HfTiAsP (P-3m1)

The starting structure is a calculated one from the Open Quantum Materials Database.

How was it computed?
We optimised the atoms and lattice with plane-wave PBEsol, keeping the symmetry. We then ran the hybrid HSE06 on the result. For comparison we relaxed it with the machine-learned potential PET-MAD-S 1.6.

Computing times, on virtual CPUs of a shared AMD EPYC server
Method | k-points | One run
PBEsol | 12×12×3 | 29 s on 1 CPU
r2SCAN | 12×12×3 | 35 s on 1 CPU
HSE06 | 11×11×3 | 36 s on 8 CPUs
PET-MAD-S 1.6 | n/a | under 1 s on 1 CPU
One run is the wall time to compute the 8-atom cell from scratch, at fixed geometry with those k-points, plus any analysis of its bands, orbitals and charges, which differs between methods.

The formation energy's elemental references include orthorhombic P. HSE06 tends to make a metal's bands too wide and its moments too large, so a GGA is often nearer to measurement. The density of states is a broadened average over interpolated bands, and can be 20% or more from the value at the Fermi level itself.

Where are the atoms?
The crystal is trigonal (P-3m1). Its primitive cell in POSCAR format:
HfTiAsP
1.0
1.7993 -3.1166 0
1.7993 3.1166 0
0 0 12.1475
P Ti As Hf
2 2 2 2
Direct
0 0 0
0 0 0.5
0.6667 0.3333 0.3954
0.3333 0.6667 0.6046
0.6667 0.3333 0.737
0.3333 0.6667 0.263
0.6667 0.3333 0.1186
0.3333 0.6667 0.8814

What is known of its stability?
At 0 K, PBEsol finds no imaginary vibration at the zone centre.

What does the calculation predict?
Formation energy (eV/atom): PBEsol gives −1.224, PET-MAD-S 1.6 gives −1.289
Volume per atom (Å³): PBEsol gives 17.03, PET-MAD-S 1.6 gives 17.48
Bulk modulus (GPa): PBEsol gives 142, PET-MAD-S 1.6 gives 129
Density of states at E_F (states/eV per atom): PBEsol gives 0.29, HSE06 gives 0.21
Shear modulus (GPa): PBEsol gives 86, PET-MAD-S 1.6 gives 82
Debye temperature from elasticity (K): PBEsol gives 418, PET-MAD-S 1.6 gives 411

It has no band gap in PBEsol, and the states at the Fermi level are mainly Ti d and Hf d. It has none in HSE06 either.